Relaxed structures: Ru

Films of Ru with (111) faces were cut to different thicknesses. Each has the bulk's composition, and bare surfaces. The in-plane lattice was held at the bulk's, and all atoms relaxed.

The (111) surface of Ru (Fm-3m), 4.4 Å film, relaxed in PBEsol (GPAW):
2
Lattice="2.6632 0 0 -1.3316 2.3064 0 0 0 15.1755" pbc="T T F"
Ru 0 1.538 6.6
Ru 1.332 0.769 8.576

The (111) surface of Ru (Fm-3m), 4.4 Å film, relaxed in r2SCAN (VASP):
2
Lattice="2.6766 0 0 -1.3383 2.318 0 0 0 15.1755" pbc="T T F"
Ru 0 1.545 6.603
Ru 1.338 0.773 8.573

The (111) surface of Ru (Fm-3m), 6.5 Å film, relaxed in PBEsol (GPAW):
3
Lattice="2.6632 0 0 -1.3316 2.3064 0 0 0 17.3511" pbc="T T F"
Ru 0 1.538 6.579
Ru 1.332 0.769 8.676
Ru 0 0 10.772

The (111) surface of Ru (Fm-3m), 6.5 Å film, relaxed in r2SCAN (VASP):
3
Lattice="2.6766 0 0 -1.3383 2.318 0 0 0 17.3511" pbc="T T F"
Ru 0 1.545 6.574
Ru 1.338 0.773 8.676
Ru 0 0 10.778

The (111) surface of Ru (Fm-3m), 6.5 Å film, relaxed in PBE (SIESTA):
3
Lattice="2.6987 0 0 -1.3494 2.3371 0 0 0 17.3511" pbc="T T F"
Ru 0 1.558 6.553
Ru 1.349 0.779 8.676
Ru 0 0 10.798

The (111) surface of Ru (Fm-3m), 8.7 Å film, relaxed in PBEsol (GPAW):
4
Lattice="2.6632 0 0 -1.3316 2.3064 0 0 0 19.5266" pbc="T T F"
Ru 0 1.538 6.574
Ru 1.332 0.769 8.648
Ru 0 0 10.879
Ru 0 1.538 12.952

The (111) surface of Ru (Fm-3m), 8.7 Å film, relaxed in r2SCAN (VASP):
4
Lattice="2.6766 0 0 -1.3383 2.318 0 0 0 19.5266" pbc="T T F"
Ru 0 1.545 6.564
Ru 1.338 0.773 8.636
Ru 0 0 10.891
Ru 0 1.545 12.962

The (111) surface of Ru (Fm-3m), 8.7 Å film, relaxed in PBE (SIESTA):
4
Lattice="2.6987 0 0 -1.3494 2.3371 0 0 0 19.5266" pbc="T T F"
Ru 0 1.558 6.534
Ru 1.349 0.779 8.631
Ru 0 0 10.895
Ru 0 1.558 12.992

The (111) surface of Ru (Fm-3m), 10.9 Å film, relaxed in PBEsol (GPAW):
5
Lattice="2.6632 0 0 -1.3316 2.3064 0 0 0 21.7021" pbc="T T F"
Ru 0 1.538 6.581
Ru 1.332 0.769 8.654
Ru 0 0 10.851
Ru 0 1.538 13.048
Ru 1.332 0.769 15.121

The (111) surface of Ru (Fm-3m), 10.9 Å film, relaxed in r2SCAN (VASP):
5
Lattice="2.6766 0 0 -1.3383 2.318 0 0 0 21.7021" pbc="T T F"
Ru 0 1.545 6.569
Ru 1.338 0.773 8.641
Ru 0 0 10.851
Ru 0 1.545 13.062
Ru 1.338 0.773 15.133

The (111) surface of Ru (Fm-3m), 10.9 Å film, relaxed in PBE (SIESTA):
5
Lattice="2.6987 0 0 -1.3494 2.3371 0 0 0 21.7021" pbc="T T F"
Ru 0 1.558 6.528
Ru 1.349 0.779 8.627
Ru 0 0 10.851
Ru 0 1.558 13.075
Ru 1.349 0.779 15.174
